Relaxed structures: Pb2Sn2S3Se

In Pb2Sn2S3Se, one S atom in 12 (next to 6 Sn) was replaced by P or As. All runs used one cell of 32 atoms, in which the atoms and the lattice relaxed.

Pb2Sn2S3Se (R3m), relaxed in r2SCAN (VASP):
{"group": "R3m", "cell": {"a": 4.198, "c": 41.694}, "sites": [["Pb", "3a", 0, 0, 0.0036], ["Pb", "3a", 0, 0, 0.7542], ["S", "3a", 0, 0, 0.1253], ["S", "3a", 0, 0, 0.3743], ["S", "3a", 0, 0, 0.871], ["Se", "3a", 0, 0, 0.6205], ["Sn", "3a", 0, 0, 0.2486], ["Sn", "3a", 0, 0, 0.5025]]}

Pb2Sn2S3Se (R3m), relaxed in PBE (VASP):
{"group": "R3m", "cell": {"a": 4.225, "c": 41.666}, "sites": [["Pb", "3a", 0, 0, 0.2465], ["Pb", "3a", 0, 0, 0.997], ["S", "3a", 0, 0, 0.1283], ["S", "3a", 0, 0, 0.625], ["S", "3a", 0, 0, 0.8741], ["Se", "3a", 0, 0, 0.3789], ["Sn", "3a", 0, 0, 0.4981], ["Sn", "3a", 0, 0, 0.7521]]}

P substituting for S (next to 6 Sn) in Pb2Sn2S3Se (R3m), 1 in 12, relaxed in r2SCAN (VASP):
{"group": "R3m", "cell": {"a": 8.361, "c": 41.27}, "sites": [["P", "3a", 0, 0, 0.8734], ["Pb", "3a", 0, 0, 0.0022], ["Pb", "3a", 0, 0, 0.7526], ["Pb", "9b", 0.0027, 0.5014, 0.7527], ["Pb", "9b", 0.1672, 0.3343, 0.3345], ["S", "3a", 0, 0, 0.1251], ["S", "3a", 0, 0, 0.376], ["S", "9b", 0.169, 0.338, 0.7094], ["S", "9b", 0.1708, 0.3417, 0.2063], ["S", "9b", 0.1711, 0.3422, 0.461], ["Se", "3a", 0, 0, 0.6233], ["Se", "9b", 0.1681, 0.3363, 0.9548], ["Sn", "3a", 0, 0, 0.2479], ["Sn", "3a", 0, 0, 0.5023], ["Sn", "9b", 0.0124, 0.5062, 0.5016], ["Sn", "9b", 0.169, 0.338, 0.5787]]}

P substituting for S (next to 6 Sn) in Pb2Sn2S3Se (R3m), 1 in 12, relaxed in PBE (VASP):
{"group": "R3m", "cell": {"a": 8.409, "c": 41.5}, "sites": [["P", "3a", 0, 0, 0.1264], ["Pb", "3a", 0, 0, 0.2479], ["Pb", "3a", 0, 0, 0.9984], ["Pb", "9b", 0.0012, 0.5006, 0.9989], ["Pb", "9b", 0.168, 0.336, 0.5808], ["S", "3a", 0, 0, 0.6239], ["S", "3a", 0, 0, 0.8744], ["S", "9b", 0.001, 0.5005, 0.6236], ["S", "9b", 0.0016, 0.5008, 0.1268], ["S", "9b", 0.0024, 0.5012, 0.8722], ["Se", "3a", 0, 0, 0.3767], ["Se", "9b", 0.0003, 0.5002, 0.3781], ["Sn", "3a", 0, 0, 0.4992], ["Sn", "3a", 0, 0, 0.7533], ["Sn", "9b", 0.0061, 0.5031, 0.7545], ["Sn", "9b", 0.1716, 0.3432, 0.8317]]}

As substituting for S (next to 6 Sn) in Pb2Sn2S3Se (R3m), 1 in 12, relaxed in r2SCAN (VASP):
{"group": "R3m", "cell": {"a": 8.371, "c": 41.399}, "sites": [["As", "3a", 0, 0, 0.8735], ["Pb", "3a", 0, 0, 0.0023], ["Pb", "3a", 0, 0, 0.7529], ["Pb", "9b", 0.001, 0.5005, 0.7526], ["Pb", "9b", 0.1671, 0.3343, 0.3349], ["S", "3a", 0, 0, 0.1248], ["S", "3a", 0, 0, 0.3759], ["S", "9b", 0.168, 0.336, 0.7093], ["S", "9b", 0.1687, 0.3373, 0.4605], ["S", "9b", 0.1689, 0.3377, 0.206], ["Se", "3a", 0, 0, 0.6239], ["Se", "9b", 0.1677, 0.3355, 0.9549], ["Sn", "3a", 0, 0, 0.2478], ["Sn", "3a", 0, 0, 0.5016], ["Sn", "9b", 0.0044, 0.5022, 0.5013], ["Sn", "9b", 0.1674, 0.3349, 0.5796]]}

As substituting for S (next to 6 Sn) in Pb2Sn2S3Se (R3m), 1 in 12, relaxed in PBE (VASP):
{"group": "R3m", "cell": {"a": 8.426, "c": 41.591}, "sites": [["As", "3a", 0, 0, 0.8736], ["Pb", "3a", 0, 0, 0.0017], ["Pb", "3a", 0, 0, 0.7522], ["Pb", "9b", 0.0012, 0.5006, 0.7523], ["Pb", "9b", 0.1671, 0.3341, 0.3347], ["S", "3a", 0, 0, 0.1252], ["S", "3a", 0, 0, 0.3761], ["S", "9b", 0.0001, 0.5, 0.1273], ["S", "9b", 0.1668, 0.3335, 0.2064], ["S", "9b", 0.1668, 0.3337, 0.7097], ["Se", "3a", 0, 0, 0.6239], ["Se", "9b", 0.1669, 0.3338, 0.9555], ["Sn", "3a", 0, 0, 0.2469], ["Sn", "3a", 0, 0, 0.5004], ["Sn", "9b", 0.0027, 0.5014, 0.5011], ["Sn", "9b", 0.1675, 0.3349, 0.5795]]}
